Crystal record: Bi3RuAl2O9 (P-3m1)

Bi3RuAl2O9 was modelled from Bi3RuFe2O9 (P-3m1; itself made from BiFeO3 by substitution) by replacing Fe by Al.

We optimised the atoms and lattice with plane-wave r2SCAN in our DFT code, keeping the symmetry. For comparison we relaxed it with PBEsol (our DFT code) and the machine-learned potential SevenNet-l3i5.

Computing times, on virtual CPUs of a shared AMD EPYC server
Method | k-points | One run
r2SCAN (our DFT code) | 6×6×4 | 81 s on 1 CPU
r2SCAN (GPAW) | 6×6×4 | not given
PBEsol (our DFT code) | 6×6×4 | 41 s on 1 CPU
r2SCAN (our DFT code, second run) | 6×6×4 | 58 s on 1 CPU
HSE03 (our DFT code) | 4×4×3 | 99 s on 2 CPUs
HSE06 (VASP) | 4×4×3 | not given
SevenNet-l3i5 | n/a | under 1 s on 1 CPU
PBEsol+DMFT (w2dynamics) | 8×8×6 | not given
One run is the wall time to compute the 15-atom cell from scratch, at fixed geometry with those k-points, plus any analysis of its bands, orbitals and charges, which differs between methods. DMFT's k-points and times are for primitive cells, which can have fewer atoms, and one run covers its bands and all the iterations of its loop.

A machine-learned potential finds that this structure, once disturbed, distorts and gains at least 77 meV per atom. r2SCAN often misses the gap of magnetic compounds like this one. The density of states is a broadened average over interpolated bands, and can be 20% or more from the value at the Fermi level itself. The spins were started parallel, and another order may lie lower.

Method | Formation energy (eV/atom) | Spin moment per atom (μB) | Volume per atom (Å³) | Density of states within 0.4 eV of E_F (states/eV per atom)
r2SCAN | −1.719 | 0.07 | 11.31 | 0.21
PBEsol | −1.649 | 0.07 | 11.21 | 0.30
SevenNet-l3i5 | n/a | n/a | 11.44 | n/a

It has no band gap in r2SCAN, and the states at the Fermi level are mainly Ru d. The hybrid HSE06 in our DFT code has no result, as its electronic state failed the program's own checks. Dynamical mean-field theory (PBEsol+DMFT in w2dynamics; U = 4.8 eV and J = 0.62 eV on Ru d; a static U of 8 eV on O p) describes the paramagnet at 600 K. Such results depend on U and J, and a gap is typically 0.6 eV off. The paramagnet is an insulator, whose states are 71% Ru d just below the gap and 67% just above. It has a gap of about 0.6 eV and unscreened d moments of up to 0.9 μB.

At 0 K, PBEsol finds it unstable, with imaginary vibration at the zone centre (down to 206i cm⁻¹).

The crystal is trigonal (P-3m1). Its primitive cell in POSCAR format:
Bi3RuAl2O9
1.0
5.3457 0 0
-2.6729 4.6295 0
0 0 6.8574
O Al Ru Bi
9 2 1 3
Direct
0.3293 0.1647 0.1898
0.8353 0.1647 0.1898
0.8353 0.6707 0.1898
0 0.5 0.5
0.5 0.5 0.5
0.5 0 0.5
0.6707 0.8353 0.8102
0.1647 0.8353 0.8102
0.1647 0.3293 0.8102
0.6667 0.3333 0.3301
0.3333 0.6667 0.6699
0 0 0
0.6667 0.3333 0.7893
0.3333 0.6667 0.2107
0 0 0.5